W2STe3 (P-3m1)

W2STe3 was modelled from Mo2STe3 (P-3m1; itself made from MoTe2 by substitution) by replacing Mo by W.

The geometry is from rev-vdW-DF2 (VASP, 500 eV cutoff) under symmetry constraints.

Computing times, on virtual CPUs of a shared server
Method | k-points | One run
rev-vdW-DF2 (VASP) | 10×10×1 | not given
r2SCAN (GPAW) | 10×10×1 | 13 min on 6 CPUs
One run is the wall time to compute the 12-atom cell from scratch, at fixed geometry with those k-points, plus any analysis of its bands, orbitals and charges, which differs between methods.

Spin-orbit coupling is left out of the properties listed below, though the crystal holds Te and W. The formation energy's elemental references include the S8 molecule.

The crystal is trigonal (P-3m1). Its primitive cell in fractional coordinates:
a, b, c = 3.438, 3.438, 27.435 Å; α, β, γ = 90°, 90°, 120°
S 0.3333 0.6667 0.0547
S 0.6667 0.3333 0.9453
W 0.3333 0.6667 0.8923
W 0.6667 0.3333 0.1077
W 0.3333 0.6667 0.3697
W 0.6667 0.3333 0.6303
Te 0.6667 0.3333 0.8237
Te 0.3333 0.6667 0.1763
Te 0.3333 0.6667 0.5624
Te 0.6667 0.3333 0.3018
Te 0.6667 0.3333 0.4376
Te 0.3333 0.6667 0.6982

Property | rev-vdW-DF2
Band gap (eV) | 0.02
Formation energy (eV/atom) | −0.223
Volume per atom (Å³) | 23.41